Relaxed structures: Fe2Co2Al7

Films of Fe2Co2Al7 were cut with (010) or (100) faces. Each has the bulk's composition, and bare surfaces. Indices refer to the conventional cell of the ordered crystal (C2/m). The in-plane lattice was held at the bulk's, and all atoms relaxed.

The (010) surface of Fe2Co2Al7 (C2/m), 11.1 Å film, spin-polarized, relaxed in r2SCAN:
33
Lattice="6.4495 -0.0071 0 -1.3033 5.9618 0 0 0 23.4097" pbc="T T F"
Al 4.335 1.283 6.594
Al 0.811 4.672 6.594
Co 0 0 6.797
Al 2.573 2.977 7.495
Fe 2.212 0.673 7.937
Fe 2.934 5.281 7.937
Al 0.15 1.996 7.978
Al 4.996 3.959 7.978
Al 4.222 1.278 9.44
Al 0.924 4.677 9.44
Co 0 0 9.536
Al 1.618 1.744 10.181
Co -0.652 2.981 10.162
Al 3.528 4.21 10.181
Al 3.225 -0.004 11.705
Al 5.767 1.074 11.705
Fe 3.585 2.297 11.705
Fe 1.561 3.658 11.705
Al -0.621 4.88 11.705
Al 1.618 1.744 13.229
Co -0.652 2.981 13.248
Al 3.528 4.21 13.229
Co 0 0 13.874
Al 4.222 1.278 13.97
Al 0.924 4.677 13.97
Al 0.15 1.996 15.431
Al 4.996 3.959 15.431
Fe 2.212 0.673 15.473
Fe 2.934 5.281 15.473
Al 2.573 2.977 15.915
Co 0 0 16.612
Al 4.335 1.283 16.816
Al 0.811 4.672 16.816

The (100) surface of Fe2Co2Al7 (C2/m), 8.9 Å film, spin-polarized, relaxed in r2SCAN:
33
Lattice="6.4495 0 0 0 7.5739 0 0 0 21.4745" pbc="T T F"
Al 0.198 3.787 6.73
Al 4.844 1.807 6.833
Al 4.844 5.767 6.833
Fe 2.733 0 7.108
Al 2.993 3.787 7.227
Co 0.725 1.634 7.822
Co 0.725 5.94 7.822
Fe 4.825 0 8.38
Al 2.931 1.575 9.037
Al 2.931 5.998 9.037
Al 1.205 3.787 9.133
Al 5.502 2.236 9.524
Al 5.502 5.338 9.524
Al 0.62 0 9.608
Fe 3.512 3.787 10.058
Al 4.522 0 10.737
Co 1.297 2.06 10.737
Co 1.297 5.514 10.737
Fe 5.531 3.787 11.416
Al 1.973 0 11.867
Al 3.541 2.236 11.951
Al 3.541 5.338 11.951
Al 1.389 3.787 12.341
Al 6.112 1.575 12.437
Al 6.112 5.998 12.437
Fe 4.218 0 13.094
Co 1.869 1.634 13.653
Co 1.869 5.94 13.653
Al 6.05 3.787 14.248
Fe 6.31 0 14.367
Al 4.199 1.807 14.642
Al 4.199 5.767 14.642
Al 2.396 3.787 14.744

The (100) surface of Fe2Co2Al7 (C2/m), 8.9 Å film, spin-polarized, relaxed in PBEsol:
33
Lattice="6.4383 0 0 0 7.3874 0 0 0 21.4745" pbc="T T F"
Al 5.072 1.413 6.627
Al 5.072 5.974 6.627
Al 0.048 3.694 6.794
Fe 2.892 0 7.077
Al 3.562 3.694 7.424
Co 0.736 1.568 7.839
Co 0.736 5.819 7.839
Fe 4.819 0 8.512
Al 2.915 1.517 9.029
Al 1.359 3.694 8.959
Al 2.915 5.87 9.029
Al 5.507 2.249 9.443
Al 5.507 5.138 9.443
Al 0.599 0 9.64
Fe 3.56 3.694 10.009
Al 4.514 0 10.737
Co 1.295 2.114 10.737
Co 1.295 5.273 10.737
Fe 5.467 3.694 11.465
Al 1.99 0 11.835
Al 3.52 2.249 12.031
Al 3.52 5.138 12.031
Al 6.112 1.517 12.445
Al 6.112 5.87 12.445
Al 1.23 3.694 12.515
Fe 4.209 0 12.962
Co 1.853 1.568 13.636
Co 1.853 5.819 13.636
Al 5.466 3.694 14.051
Fe 6.136 0 14.398
Al 2.541 3.694 14.68
Al 3.955 1.413 14.847
Al 3.955 5.974 14.847
